Relaxed structures: PbSnSSe

Biaxial strain was applied to PbSnSSe in the (0001) plane. Positive strain is tensile. The atoms and the rest of the lattice relaxed, so that the only stress is the imposed one.

PbSnSSe (R3m), relaxed in r2SCAN (our DFT code):
{"group": "R3m", "cell": {"a": 4.24, "c": 41.592}, "sites": [["Pb", "3a", 0, 0, 0.7484], ["Pb", "3a", 0, 0, 0.9993], ["S", "3a", 0, 0, 0.373], ["S", "3a", 0, 0, 0.6235], ["Se", "3a", 0, 0, 0.1256], ["Se", "3a", 0, 0, 0.8762], ["Sn", "3a", 0, 0, 0.2524], ["Sn", "3a", 0, 0, 0.5016]]}

PbSnSSe (R3m), relaxed in SOGGA (VASP):
{"group": "R3m", "cell": {"a": 4.166, "c": 40.825}, "sites": [["Pb", "3a", 0, 0, 0.0012], ["Pb", "3a", 0, 0, 0.2521], ["S", "3a", 0, 0, 0.3763], ["S", "3a", 0, 0, 0.6268], ["Se", "3a", 0, 0, 0.1234], ["Se", "3a", 0, 0, 0.874], ["Sn", "3a", 0, 0, 0.4986], ["Sn", "3a", 0, 0, 0.7477]]}

PbSnSSe (R3m), relaxed in HSE06 (our DFT code):
{"group": "R3m", "cell": {"a": 4.236, "c": 41.588}, "sites": [["Pb", "3a", 0, 0, 0.7486], ["Pb", "3a", 0, 0, 0.9996], ["S", "3a", 0, 0, 0.3728], ["S", "3a", 0, 0, 0.6234], ["Se", "3a", 0, 0, 0.1253], ["Se", "3a", 0, 0, 0.8759], ["Sn", "3a", 0, 0, 0.2526], ["Sn", "3a", 0, 0, 0.5017]]}

PbSnSSe (R3m), relaxed in PBE0-1/3 (our DFT code):
{"group": "R3m", "cell": {"a": 4.233, "c": 41.553}, "sites": [["Pb", "3a", 0, 0, 0.0006], ["Pb", "3a", 0, 0, 0.2516], ["S", "3a", 0, 0, 0.3762], ["S", "3a", 0, 0, 0.6269], ["Se", "3a", 0, 0, 0.1239], ["Se", "3a", 0, 0, 0.8745], ["Sn", "3a", 0, 0, 0.4986], ["Sn", "3a", 0, 0, 0.7476]]}

PbSnSSe (R3m), relaxed in LDA (CP2K):
{"group": "R3m", "cell": {"a": 4.138, "c": 40.546}, "sites": [["Pb", "3a", 0, 0, 0.0004], ["Pb", "3a", 0, 0, 0.252], ["S", "3a", 0, 0, 0.3759], ["S", "3a", 0, 0, 0.6271], ["Se", "3a", 0, 0, 0.1237], ["Se", "3a", 0, 0, 0.875], ["Sn", "3a", 0, 0, 0.4987], ["Sn", "3a", 0, 0, 0.7472]]}

PbSnSSe (R3m), +0.8% biaxial strain in the (0001) plane, relaxed in r2SCAN (our DFT code):
{"group": "R3m", "cell": {"a": 4.27, "c": 41.274}, "sites": [["Pb", "3a", 0, 0, 0.7482], ["Pb", "3a", 0, 0, 0.9991], ["S", "3a", 0, 0, 0.3732], ["S", "3a", 0, 0, 0.6238], ["Se", "3a", 0, 0, 0.1257], ["Se", "3a", 0, 0, 0.8763], ["Sn", "3a", 0, 0, 0.2523], ["Sn", "3a", 0, 0, 0.5014]]}

PbSnSSe (R3m), +0.8% biaxial strain in the (0001) plane, relaxed in PBEsol (our DFT code):
{"group": "R3m", "cell": {"a": 4.222, "c": 40.69}, "sites": [["Pb", "3a", 0, 0, 0.0011], ["Pb", "3a", 0, 0, 0.2521], ["S", "3a", 0, 0, 0.3761], ["S", "3a", 0, 0, 0.6268], ["Se", "3a", 0, 0, 0.1234], ["Se", "3a", 0, 0, 0.8741], ["Sn", "3a", 0, 0, 0.4987], ["Sn", "3a", 0, 0, 0.7477]]}

PbSnSSe (R3m), +0.8% biaxial strain in the (0001) plane, relaxed in SOGGA (VASP):
{"group": "R3m", "cell": {"a": 4.199, "c": 40.462}, "sites": [["Pb", "3a", 0, 0, 0.7479], ["Pb", "3a", 0, 0, 0.9988], ["S", "3a", 0, 0, 0.3732], ["S", "3a", 0, 0, 0.6238], ["Se", "3a", 0, 0, 0.126], ["Se", "3a", 0, 0, 0.8767], ["Sn", "3a", 0, 0, 0.2523], ["Sn", "3a", 0, 0, 0.5014]]}

PbSnSSe (R3m), +0.8% biaxial strain in the (0001) plane, relaxed in HSE06 (our DFT code):
{"group": "R3m", "cell": {"a": 4.265, "c": 41.302}, "sites": [["Pb", "3a", 0, 0, 0.7482], ["Pb", "3a", 0, 0, 0.9991], ["S", "3a", 0, 0, 0.3732], ["S", "3a", 0, 0, 0.6239], ["Se", "3a", 0, 0, 0.1257], ["Se", "3a", 0, 0, 0.8763], ["Sn", "3a", 0, 0, 0.2523], ["Sn", "3a", 0, 0, 0.5013]]}

PbSnSSe (R3m), +0.8% biaxial strain in the (0001) plane, relaxed in PBE0-1/3 (our DFT code):
{"group": "R3m", "cell": {"a": 4.25, "c": 41.376}, "sites": [["Pb", "3a", 0, 0, 0.7482], ["Pb", "3a", 0, 0, 0.9992], ["S", "3a", 0, 0, 0.3732], ["S", "3a", 0, 0, 0.6239], ["Se", "3a", 0, 0, 0.1256], ["Se", "3a", 0, 0, 0.8762], ["Sn", "3a", 0, 0, 0.2523], ["Sn", "3a", 0, 0, 0.5013]]}

PbSnSSe (R3m), +1.6% biaxial strain in the (0001) plane, relaxed in r2SCAN (our DFT code):
{"group": "R3m", "cell": {"a": 4.304, "c": 40.922}, "sites": [["Pb", "3a", 0, 0, 0.748], ["Pb", "3a", 0, 0, 0.9989], ["S", "3a", 0, 0, 0.3733], ["S", "3a", 0, 0, 0.624], ["Se", "3a", 0, 0, 0.1259], ["Se", "3a", 0, 0, 0.8765], ["Sn", "3a", 0, 0, 0.2522], ["Sn", "3a", 0, 0, 0.5013]]}

PbSnSSe (R3m), +1.6% biaxial strain in the (0001) plane, relaxed in PBEsol (our DFT code):
{"group": "R3m", "cell": {"a": 4.255, "c": 40.333}, "sites": [["Pb", "3a", 0, 0, 0.7478], ["Pb", "3a", 0, 0, 0.9989], ["S", "3a", 0, 0, 0.3732], ["S", "3a", 0, 0, 0.6239], ["Se", "3a", 0, 0, 0.1259], ["Se", "3a", 0, 0, 0.8766], ["Sn", "3a", 0, 0, 0.2523], ["Sn", "3a", 0, 0, 0.5013]]}

PbSnSSe (R3m), +1.6% biaxial strain in the (0001) plane, relaxed in SOGGA (VASP):
{"group": "R3m", "cell": {"a": 4.232, "c": 40.084}, "sites": [["Pb", "3a", 0, 0, 0.7478], ["Pb", "3a", 0, 0, 0.9988], ["S", "3a", 0, 0, 0.3731], ["S", "3a", 0, 0, 0.6238], ["Se", "3a", 0, 0, 0.126], ["Se", "3a", 0, 0, 0.8767], ["Sn", "3a", 0, 0, 0.2524], ["Sn", "3a", 0, 0, 0.5014]]}

PbSnSSe (R3m), +1.6% biaxial strain in the (0001) plane, relaxed in HSE06 (our DFT code):
{"group": "R3m", "cell": {"a": 4.299, "c": 41.029}, "sites": [["Pb", "3a", 0, 0, 0.7483], ["Pb", "3a", 0, 0, 0.9993], ["S", "3a", 0, 0, 0.3731], ["S", "3a", 0, 0, 0.6238], ["Se", "3a", 0, 0, 0.1255], ["Se", "3a", 0, 0, 0.8762], ["Sn", "3a", 0, 0, 0.2524], ["Sn", "3a", 0, 0, 0.5014]]}

PbSnSSe (R3m), +1.6% biaxial strain in the (0001) plane, relaxed in PBE0-1/3 (our DFT code) (doubtful: the cells may differ in a second way, such as a distortion that only some of them made, so their differences needn't come from the stated change):
{"group": "R3m", "cell": {"a": 4.284, "c": 41.682}, "sites": [["Pb", "3a", 0, 0, 0.7451], ["Pb", "3a", 0, 0, 0.9961], ["S", "3a", 0, 0, 0.3764], ["S", "3a", 0, 0, 0.6272], ["Se", "3a", 0, 0, 0.1283], ["Se", "3a", 0, 0, 0.8789], ["Sn", "3a", 0, 0, 0.2495], ["Sn", "3a", 0, 0, 0.4985]]}

PbSnSSe (R3m), +2.4% biaxial strain in the (0001) plane, relaxed in r2SCAN (our DFT code):
{"group": "R3m", "cell": {"a": 4.338, "c": 40.569}, "sites": [["Pb", "3a", 0, 0, 0.7477], ["Pb", "3a", 0, 0, 0.9987], ["S", "3a", 0, 0, 0.3735], ["S", "3a", 0, 0, 0.6242], ["Se", "3a", 0, 0, 0.126], ["Se", "3a", 0, 0, 0.8767], ["Sn", "3a", 0, 0, 0.252], ["Sn", "3a", 0, 0, 0.5011]]}

PbSnSSe (R3m), +2.4% biaxial strain in the (0001) plane, relaxed in PBEsol (our DFT code):
{"group": "R3m", "cell": {"a": 4.289, "c": 39.971}, "sites": [["Pb", "3a", 0, 0, 0.7477], ["Pb", "3a", 0, 0, 0.9988], ["S", "3a", 0, 0, 0.3733], ["S", "3a", 0, 0, 0.624], ["Se", "3a", 0, 0, 0.1259], ["Se", "3a", 0, 0, 0.8767], ["Sn", "3a", 0, 0, 0.2523], ["Sn", "3a", 0, 0, 0.5013]]}

PbSnSSe (R3m), +2.4% biaxial strain in the (0001) plane, relaxed in SOGGA (VASP):
{"group": "R3m", "cell": {"a": 4.266, "c": 39.702}, "sites": [["Pb", "3a", 0, 0, 0.0013], ["Pb", "3a", 0, 0, 0.2523], ["S", "3a", 0, 0, 0.3761], ["S", "3a", 0, 0, 0.6268], ["Se", "3a", 0, 0, 0.1233], ["Se", "3a", 0, 0, 0.874], ["Sn", "3a", 0, 0, 0.4986], ["Sn", "3a", 0, 0, 0.7476]]}

PbSnSSe (R3m), +2.4% biaxial strain in the (0001) plane, relaxed in HSE06 (our DFT code) (doubtful: the cells may differ in a second way, such as a distortion that only some of them made, so their differences needn't come from the stated change):
{"group": "R3m", "cell": {"a": 4.333, "c": 40.812}, "sites": [["Pb", "3a", 0, 0, 0.7464], ["Pb", "3a", 0, 0, 0.9974], ["S", "3a", 0, 0, 0.375], ["S", "3a", 0, 0, 0.6258], ["Se", "3a", 0, 0, 0.1271], ["Se", "3a", 0, 0, 0.8778], ["Sn", "3a", 0, 0, 0.2507], ["Sn", "3a", 0, 0, 0.4997]]}

PbSnSSe (R3m), +2.4% biaxial strain in the (0001) plane, relaxed in PBE0-1/3 (our DFT code) (doubtful: the cells may differ in a second way, such as a distortion that only some of them made, so their differences needn't come from the stated change):
{"group": "R3m", "cell": {"a": 4.317, "c": 41.131}, "sites": [["Pb", "3a", 0, 0, 0.7456], ["Pb", "3a", 0, 0, 0.9965], ["S", "3a", 0, 0, 0.3759], ["S", "3a", 0, 0, 0.6267], ["Se", "3a", 0, 0, 0.1279], ["Se", "3a", 0, 0, 0.8786], ["Sn", "3a", 0, 0, 0.2499], ["Sn", "3a", 0, 0, 0.4989]]}

PbSnSSe (R3m), +2.4% biaxial strain in the (0001) plane, relaxed in LDA (CP2K):
{"group": "R3m", "cell": {"a": 4.237, "c": 39.533}, "sites": [["Pb", "3a", 0, 0, 0.0006], ["Pb", "3a", 0, 0, 0.2524], ["S", "3a", 0, 0, 0.3755], ["S", "3a", 0, 0, 0.6268], ["Se", "3a", 0, 0, 0.1235], ["Se", "3a", 0, 0, 0.8749], ["Sn", "3a", 0, 0, 0.499], ["Sn", "3a", 0, 0, 0.7473]]}

PbSnSSe (R3m), +2.4% biaxial strain in the (0001) plane, other dimensions held, relaxed in r2SCAN (our DFT code) (doubtful: the cells may differ in a second way, such as a distortion that only some of them made, so their differences needn't come from the stated change):
{"group": "R3m", "cell": {"a": 4.338, "c": 41.866}, "sites": [["Pb", "3a", 0, 0, 0.0017], ["Pb", "3a", 0, 0, 0.7509], ["S", "3a", 0, 0, 0.3705], ["S", "3a", 0, 0, 0.621], ["Se", "3a", 0, 0, 0.1235], ["Se", "3a", 0, 0, 0.874], ["Sn", "3a", 0, 0, 0.2546], ["Sn", "3a", 0, 0, 0.5038]]}

PbSnSSe (R3m), +2.4% biaxial strain in the (0001) plane, other dimensions held, relaxed in PBEsol (our DFT code):
{"group": "R3m", "cell": {"a": 4.289, "c": 41.044}, "sites": [["Pb", "3a", 0, 0, 0.7482], ["Pb", "3a", 0, 0, 0.9992], ["S", "3a", 0, 0, 0.373], ["S", "3a", 0, 0, 0.6237], ["Se", "3a", 0, 0, 0.1255], ["Se", "3a", 0, 0, 0.8763], ["Sn", "3a", 0, 0, 0.2526], ["Sn", "3a", 0, 0, 0.5015]]}

PbSnSSe (R3m), +2.4% biaxial strain in the (0001) plane, other dimensions held, relaxed in SOGGA (VASP):
{"group": "R3m", "cell": {"a": 4.266, "c": 40.829}, "sites": [["Pb", "3a", 0, 0, 0.0009], ["Pb", "3a", 0, 0, 0.2519], ["S", "3a", 0, 0, 0.3763], ["S", "3a", 0, 0, 0.627], ["Se", "3a", 0, 0, 0.1236], ["Se", "3a", 0, 0, 0.8743], ["Sn", "3a", 0, 0, 0.4985], ["Sn", "3a", 0, 0, 0.7475]]}

PbSnSSe (R3m), +2.4% biaxial strain in the (0001) plane, other dimensions held, relaxed in HSE06 (our DFT code) (doubtful: the cells may differ in a second way, such as a distortion that only some of them made, so their differences needn't come from the stated change):
{"group": "R3m", "cell": {"a": 4.333, "c": 41.949}, "sites": [["Pb", "3a", 0, 0, 0.0019], ["Pb", "3a", 0, 0, 0.751], ["S", "3a", 0, 0, 0.3705], ["S", "3a", 0, 0, 0.621], ["Se", "3a", 0, 0, 0.1233], ["Se", "3a", 0, 0, 0.8738], ["Sn", "3a", 0, 0, 0.2546], ["Sn", "3a", 0, 0, 0.5038]]}

PbSnSSe (R3m), +2.4% biaxial strain in the (0001) plane, other dimensions held, relaxed in PBE0-1/3 (our DFT code) (doubtful: the cells may differ in a second way, such as a distortion that only some of them made, so their differences needn't come from the stated change):
{"group": "R3m", "cell": {"a": 4.317, "c": 42.409}, "sites": [["Pb", "3a", 0, 0, 0.0027], ["Pb", "3a", 0, 0, 0.7518], ["S", "3a", 0, 0, 0.3698], ["S", "3a", 0, 0, 0.6204], ["Se", "3a", 0, 0, 0.1226], ["Se", "3a", 0, 0, 0.8731], ["Sn", "3a", 0, 0, 0.2553], ["Sn", "3a", 0, 0, 0.5044]]}
